Relaxed structures: Al7P3As4

One point defect at a time was put into Al7P3As4: Al vacancy (site 1 of 7); P vacancy (site 1 of 3); Al-on-As antisite (site 2 of 4). The perfect cell has 56 atoms. Its lattice was held, and the atoms relaxed.

Al7P3As4 (R3m), relaxed in r2SCAN:
{"group": "R3m", "cell": {"a": 3.954, "c": 67.795}, "sites": [["Al", "3a", 0, 0, 0.0004], ["Al", "3a", 0, 0, 0.144], ["Al", "3a", 0, 0, 0.285], ["Al", "3a", 0, 0, 0.4286], ["Al", "3a", 0, 0, 0.5722], ["Al", "3a", 0, 0, 0.7132], ["Al", "3a", 0, 0, 0.8568], ["As", "3a", 0, 0, 0.3212], ["As", "3a", 0, 0, 0.4648], ["As", "3a", 0, 0, 0.7494], ["As", "3a", 0, 0, 0.893], ["P", "3a", 0, 0, 0.0354], ["P", "3a", 0, 0, 0.179], ["P", "3a", 0, 0, 0.6072]]}

Al7P3As4 (R3m), relaxed in PBEsol:
{"group": "R3m", "cell": {"a": 3.95, "c": 67.723}, "sites": [["Al", "3a", 0, 0, 0.1433], ["Al", "3a", 0, 0, 0.2869], ["Al", "3a", 0, 0, 0.4278], ["Al", "3a", 0, 0, 0.5714], ["Al", "3a", 0, 0, 0.7151], ["Al", "3a", 0, 0, 0.856], ["Al", "3a", 0, 0, 0.9996], ["As", "3a", 0, 0, 0.107], ["As", "3a", 0, 0, 0.2506], ["As", "3a", 0, 0, 0.5352], ["As", "3a", 0, 0, 0.6788], ["P", "3a", 0, 0, 0.3928], ["P", "3a", 0, 0, 0.8209], ["P", "3a", 0, 0, 0.9646]]}

A neutral Al vacancy (site 1 of 7) in Al7P3As4 (R3m), 56-atom cell, spin-polarized, relaxed in r2SCAN:
{"group": "R3m", "cell": {"a": 7.908, "c": 67.795}, "sites": [["Al", "3a", 0, 0, 0.1433], ["Al", "3a", 0, 0, 0.2869], ["Al", "3a", 0, 0, 0.4279], ["Al", "3a", 0, 0, 0.5716], ["Al", "3a", 0, 0, 0.7151], ["Al", "3a", 0, 0, 0.8561], ["Al", "9b", 0.0001, 0.5, 0.8561], ["Al", "9b", 0.0009, 0.5004, 0.2871], ["Al", "9b", 0.1667, 0.3334, 0.7611], ["Al", "9b", 0.1667, 0.3334, 0.0482], ["Al", "9b", 0.1667, 0.3335, 0.4766], ["Al", "9b", 0.1668, 0.3335, 0.9048], ["Al", "9b", 0.1675, 0.335, 0.3328], ["As", "3a", 0, 0, 0.1071], ["As", "3a", 0, 0, 0.2506], ["As", "3a", 0, 0, 0.5353], ["As", "3a", 0, 0, 0.6789], ["As", "9b", 0, 0.5, 0.5353], ["As", "9b", 0.0039, 0.502, 0.6786], ["As", "9b", 0.1668, 0.3337, 0.4404], ["As", "9b", 0.1669, 0.3339, 0.584], ["P", "3a", 0, 0, 0.393], ["P", "3a", 0, 0, 0.8211], ["P", "3a", 0, 0, 0.9634], ["P", "9b", 0.1667, 0.3333, 0.2978], ["P", "9b", 0.1667, 0.3334, 0.1544], ["P", "9b", 0.1668, 0.3336, 0.7261]]}

A neutral Al vacancy (site 1 of 7) in Al7P3As4 (R3m), 56-atom cell, spin-polarized, relaxed in PBEsol:
{"group": "R3m", "cell": {"a": 7.9, "c": 67.723}, "sites": [["Al", "3a", 0, 0, 0.144], ["Al", "3a", 0, 0, 0.285], ["Al", "3a", 0, 0, 0.4279], ["Al", "3a", 0, 0, 0.5726], ["Al", "3a", 0, 0, 0.713], ["Al", "3a", 0, 0, 0.8567], ["Al", "9b", 0.0001, 0.5, 0.0006], ["Al", "9b", 0.0003, 0.5001, 0.5724], ["Al", "9b", 0.0004, 0.5002, 0.1439], ["Al", "9b", 0.0035, 0.5018, 0.7124], ["Al", "9b", 0.1667, 0.3334, 0.7617], ["Al", "9b", 0.1668, 0.3335, 0.1901], ["Al", "9b", 0.1672, 0.3344, 0.6189], ["As", "3a", 0, 0, 0.3212], ["As", "3a", 0, 0, 0.4643], ["As", "3a", 0, 0, 0.7493], ["As", "3a", 0, 0, 0.8929], ["As", "9b", 0.0016, 0.5008, 0.749], ["As", "9b", 0.1668, 0.3335, 0.2264], ["As", "9b", 0.1668, 0.3336, 0.798], ["As", "9b", 0.1741, 0.3482, 0.6553], ["P", "3a", 0, 0, 0.0344], ["P", "3a", 0, 0, 0.1791], ["P", "3a", 0, 0, 0.6076], ["P", "9b", 0.0002, 0.5001, 0.0355], ["P", "9b", 0.0003, 0.5002, 0.1789], ["P", "9b", 0.0006, 0.5003, 0.6074]]}

A neutral P vacancy (site 1 of 3) in Al7P3As4 (R3m), 56-atom cell, spin-polarized, relaxed in r2SCAN:
{"group": "R3m", "cell": {"a": 7.908, "c": 67.795}, "sites": [["Al", "3a", 0, 0, 0.0717], ["Al", "3a", 0, 0, 0.2153], ["Al", "3a", 0, 0, 0.3548], ["Al", "3a", 0, 0, 0.5014], ["Al", "3a", 0, 0, 0.643], ["Al", "3a", 0, 0, 0.7869], ["Al", "3a", 0, 0, 0.9207], ["Al", "9b", 0.0009, 0.5005, 0.5002], ["Al", "9b", 0.0011, 0.5005, 0.0713], ["Al", "9b", 0.0029, 0.5014, 0.9282], ["Al", "9b", 0.0048, 0.5024, 0.6421], ["Al", "9b", 0.1671, 0.3341, 0.6891], ["Al", "9b", 0.1671, 0.3342, 0.5501], ["Al", "9b", 0.1672, 0.3345, 0.1207], ["As", "3a", 0, 0, 0.0354], ["As", "3a", 0, 0, 0.1791], ["As", "3a", 0, 0, 0.6069], ["As", "3a", 0, 0, 0.7504], ["As", "9b", 0.0016, 0.5008, 0.0349], ["As", "9b", 0.0129, 0.5064, 0.6055], ["As", "9b", 0.1671, 0.3342, 0.0843], ["As", "9b", 0.1688, 0.3377, 0.5136], ["P", "3a", 0, 0, 0.3193], ["P", "3a", 0, 0, 0.4659], ["P", "9b", 0.001, 0.5005, 0.4651], ["P", "9b", 0.002, 0.501, 0.8933], ["P", "9b", 0.167, 0.334, 0.654]]}

A neutral P vacancy (site 1 of 3) in Al7P3As4 (R3m), 56-atom cell, spin-polarized, relaxed in PBEsol:
{"group": "R3m", "cell": {"a": 7.9, "c": 67.723}, "sites": [["Al", "3a", 0, 0, 0.1456], ["Al", "3a", 0, 0, 0.2846], ["Al", "3a", 0, 0, 0.4282], ["Al", "3a", 0, 0, 0.5804], ["Al", "3a", 0, 0, 0.7131], ["Al", "3a", 0, 0, 0.8571], ["Al", "3a", 0, 0, 0.9982], ["Al", "9b", 0.001, 0.5005, 0.1443], ["Al", "9b", 0.0016, 0.5008, 0.7125], ["Al", "9b", 0.0045, 0.5023, 0.2829], ["Al", "9b", 0.1673, 0.3346, 0.3331], ["Al", "9b", 0.1674, 0.3348, 0.7621], ["Al", "9b", 0.1685, 0.337, 0.9051], ["Al", "9b", 0.1695, 0.3391, 0.1915], ["As", "3a", 0, 0, 0.3209], ["As", "3a", 0, 0, 0.4646], ["As", "3a", 0, 0, 0.7496], ["As", "3a", 0, 0, 0.8932], ["As", "9b", 0.0012, 0.5006, 0.7489], ["As", "9b", 0.0052, 0.5026, 0.3194], ["As", "9b", 0.1678, 0.3355, 0.7986], ["As", "9b", 0.1748, 0.3496, 0.2281], ["P", "3a", 0, 0, 0.0338], ["P", "3a", 0, 0, 0.1811], ["P", "9b", 0.0008, 0.5004, 0.1794], ["P", "9b", 0.1673, 0.3345, 0.3682], ["P", "9b", 0.1676, 0.3352, 0.94]]}

A neutral Al-on-As antisite (site 2 of 4) in Al7P3As4 (R3m), 56-atom cell, spin-polarized, relaxed in r2SCAN:
{"group": "R3m", "cell": {"a": 7.908, "c": 67.795}, "sites": [["Al", "3a", 0, 0, 0.1093], ["Al", "3a", 0, 0, 0.1457], ["Al", "3a", 0, 0, 0.2864], ["Al", "3a", 0, 0, 0.4276], ["Al", "3a", 0, 0, 0.5725], ["Al", "3a", 0, 0, 0.7131], ["Al", "3a", 0, 0, 0.8563], ["Al", "3a", 0, 0, 0.9995], ["Al", "9b", 0.0007, 0.5004, 0.5716], ["Al", "9b", 0.001, 0.5005, 0.144], ["Al", "9b", 0.0016, 0.5008, 0.999], ["Al", "9b", 0.0094, 0.5047, 0.4261], ["Al", "9b", 0.1672, 0.3343, 0.6202], ["Al", "9b", 0.1673, 0.3346, 0.0478], ["Al", "9b", 0.1686, 0.3373, 0.1903], ["As", "3a", 0, 0, 0.2504], ["As", "3a", 0, 0, 0.5367], ["As", "3a", 0, 0, 0.6773], ["As", "9b", 0.0005, 0.5002, 0.5355], ["As", "9b", 0.0014, 0.5007, 0.1073], ["As", "9b", 0.1671, 0.3343, 0.0118], ["As", "9b", 0.1674, 0.3348, 0.5842], ["P", "3a", 0, 0, 0.3926], ["P", "3a", 0, 0, 0.8212], ["P", "3a", 0, 0, 0.9647], ["P", "9b", 0.0011, 0.5005, 0.9642], ["P", "9b", 0.004, 0.502, 0.3914], ["P", "9b", 0.1689, 0.3377, 0.1556]]}

A neutral Al-on-As antisite (site 2 of 4) in Al7P3As4 (R3m), 56-atom cell, spin-polarized, relaxed in PBEsol:
{"group": "R3m", "cell": {"a": 7.9, "c": 67.723}, "sites": [["Al", "3a", 0, 0, 0.0725], ["Al", "3a", 0, 0, 0.2136], ["Al", "3a", 0, 0, 0.354], ["Al", "3a", 0, 0, 0.3908], ["Al", "3a", 0, 0, 0.5004], ["Al", "3a", 0, 0, 0.6438], ["Al", "3a", 0, 0, 0.7868], ["Al", "3a", 0, 0, 0.9274], ["Al", "9b", 0.0011, 0.5006, 0.213], ["Al", "9b", 0.0011, 0.5006, 0.7854], ["Al", "9b", 0.0042, 0.5021, 0.6432], ["Al", "9b", 0.1669, 0.3338, 0.6895], ["Al", "9b", 0.167, 0.3341, 0.2618], ["Al", "9b", 0.1675, 0.3351, 0.8343], ["Al", "9b", 0.1704, 0.3408, 0.4071], ["As", "3a", 0, 0, 0.2497], ["As", "3a", 0, 0, 0.8226], ["As", "3a", 0, 0, 0.9632], ["As", "9b", 0.001, 0.5005, 0.8215], ["As", "9b", 0.0019, 0.5009, 0.2491], ["As", "9b", 0.1669, 0.3337, 0.2979], ["As", "9b", 0.1672, 0.3343, 0.7261], ["P", "3a", 0, 0, 0.1074], ["P", "3a", 0, 0, 0.5352], ["P", "3a", 0, 0, 0.6789], ["P", "9b", 0.0049, 0.5024, 0.6779], ["P", "9b", 0.1672, 0.3345, 0.8692], ["P", "9b", 0.1685, 0.3371, 0.4418]]}
